Relaxed structures: GaAl4As5

Biaxial strain was applied to GaAl4As5 in the (11-20) plane. Positive strain is tensile. Indices refer to the conventional cell of the ordered crystal (R3m). On the cubic axes of the simpler crystal in which Al and Ga aren't told apart, (11-20) is of the type {110}. The atoms and the rest of the lattice relaxed, so that the only stress is the imposed one.

GaAl4As5 (R3m), -1% biaxial strain in the (11-20) plane, relaxed in PBEsol (VASP):
{"group": "Cm", "cell": {"a": 6.885, "b": 4.041, "c": 16.384, "beta": 98.05}, "sites": [["Al", "2a", 0.0993, 0.5, 0.8007], ["Al", "2a", 0.1992, 0, 0.6004], ["Al", "2a", 0.2992, 0.5, 0.4002], ["Al", "2a", 0.3991, 0, 0.2001], ["As", "2a", 0.0509, 0.5, 0.6499], ["As", "2a", 0.1508, 0, 0.4497], ["As", "2a", 0.2507, 0.5, 0.2495], ["As", "2a", 0.3507, 0, 0.0496], ["As", "2a", 0.4507, 0.5, 0.8498], ["Ga", "2a", 0.4992, 0.5, 0.0001]]}

GaAl4As5 (R3m), -0.5% biaxial strain in the (11-20) plane, relaxed in PBEsol (VASP):
{"group": "Cm", "cell": {"a": 6.92, "b": 4.028, "c": 16.466, "beta": 98.05}, "sites": [["Al", "2a", 0.0997, 0.5, 0.8006], ["Al", "2a", 0.1996, 0, 0.6002], ["Al", "2a", 0.2996, 0.5, 0.4], ["Al", "2a", 0.3996, 0, 0.2], ["As", "2a", 0.0504, 0.5, 0.6501], ["As", "2a", 0.1504, 0, 0.4498], ["As", "2a", 0.2503, 0.5, 0.2496], ["As", "2a", 0.3503, 0, 0.0497], ["As", "2a", 0.4504, 0.5, 0.85], ["Ga", "2a", 0.4996, 0.5, 0]]}

GaAl4As5 (R3m), +0.5% biaxial strain in the (11-20) plane, relaxed in PBEsol (VASP):
{"group": "Cm", "cell": {"a": 6.989, "b": 4.003, "c": 16.632, "beta": 98.05}, "sites": [["Al", "2a", 0.1006, 0.5, 0.8003], ["Al", "2a", 0.2004, 0, 0.6], ["Al", "2a", 0.3004, 0.5, 0.3998], ["Al", "2a", 0.4003, 0, 0.1997], ["As", "2a", 0.0497, 0.5, 0.6503], ["As", "2a", 0.1497, 0, 0.4501], ["As", "2a", 0.2496, 0.5, 0.2499], ["As", "2a", 0.3496, 0, 0.0499], ["As", "2a", 0.4497, 0.5, 0.8502], ["Ga", "2a", 0.0003, 0, 0.9997]]}

GaAl4As5 (R3m), +1% biaxial strain in the (11-20) plane, relaxed in PBEsol (VASP):
{"group": "Cm", "cell": {"a": 7.024, "b": 3.992, "c": 16.715, "beta": 98.05}, "sites": [["Al", "2a", 0.1009, 0.5, 0.8002], ["Al", "2a", 0.2008, 0, 0.5999], ["Al", "2a", 0.3007, 0.5, 0.3997], ["Al", "2a", 0.4007, 0, 0.1996], ["As", "2a", 0.0494, 0.5, 0.6504], ["As", "2a", 0.1494, 0, 0.4502], ["As", "2a", 0.2493, 0.5, 0.25], ["As", "2a", 0.3493, 0, 0.05], ["As", "2a", 0.4494, 0.5, 0.8503], ["Ga", "2a", 0.0006, 0, 0.9996]]}

GaAl4As5 (R3m), +1% biaxial strain in the (11-20) plane, other dimensions held, relaxed in PBEsol (VASP):
{"group": "Cm", "cell": {"a": 7.024, "b": 4.015, "c": 16.715, "beta": 98.05}, "sites": [["Al", "2a", 0.0996, 0.5, 0.8003], ["Al", "2a", 0.1996, 0, 0.6002], ["Al", "2a", 0.2995, 0.5, 0.4], ["Al", "2a", 0.3994, 0, 0.1997], ["As", "2a", 0.0504, 0, 0.1498], ["As", "2a", 0.1505, 0.5, 0.9501], ["As", "2a", 0.2505, 0, 0.7501], ["As", "2a", 0.3504, 0.5, 0.5499], ["As", "2a", 0.4504, 0, 0.3497], ["Ga", "2a", 0.4997, 0.5, 0.0003]]}
